Orthorhombic ZrHf2S from first principles

This crystal was modelled from ZrTi2S (Cmcm) by replacing Ti by Hf.

r2SCAN: meta-GGA DFT, gave the structure
HSE06: hybrid DFT, relaxed for itself
PBEsol: plane-wave DFT, relaxed for itself

Computing times, on virtual CPUs of a shared AMD EPYC server
Method | k-points | One run
r2SCAN | 11×11×5 | 2.3 min on 1 CPU
PBEsol | 11×11×5 | 64 s on 1 CPU
r2SCAN+SOC | 11×11×5 | 2.1 min on 6 CPUs
HSE06 | 9×9×4 | 3.2 min on 8 CPUs
One run is the wall time to compute the 8-atom cell from scratch, at fixed geometry with those k-points, plus any analysis of its bands, orbitals and charges, which differs between methods.

The formation energy's elemental references include the S8 molecule. HSE06 tends to make a metal's bands too wide and its moments too large, so a GGA is often nearer to measurement. The density of states is a broadened average over interpolated bands, and can be 20% or more from the value at the Fermi level itself.

The crystal is orthorhombic (Cmcm). Its primitive cell in extended XYZ format, in Å:
8
Lattice="1.7923 -5.055 0 1.7923 5.055 0 0 0 8.3917" pbc="T T T"
S 1.792 2.758 2.098
S 1.792 -2.758 6.294
Hf 1.792 -1.397 0.383
Hf 1.792 1.397 8.008
Hf 1.792 1.397 4.579
Hf 1.792 -1.397 3.813
Zr 1.792 -4.451 2.098
Zr 1.792 4.451 6.294

Property | Method and value
Formation energy (eV/atom) | r2SCAN gives −0.849, HSE06 gives −0.822, PBEsol gives −0.855
Volume per atom (Å³) | r2SCAN gives 19.01, HSE06 gives 19.01, PBEsol gives 18.42
Bulk modulus (GPa) | r2SCAN gives 131, HSE06 gives 130, PBEsol gives 137
Density of states at E_F (states/eV per atom) | r2SCAN gives 0.51, HSE06 gives 0.37, PBEsol gives 0.52
Shear modulus (GPa) | r2SCAN gives 63, HSE06 gives 65, PBEsol gives 64
Debye temperature from elasticity (K) | r2SCAN gives 305, HSE06 gives 309, PBEsol gives 307

It has no band gap in r2SCAN, and the states at the Fermi level are mainly Hf d and Zr d. It has none in HSE06 either. The machine-learned potential PET-OMat-S disagrees on the shear modulus, giving 41 GPa.

At 0 K, PBEsol finds no imaginary vibration at the zone centre.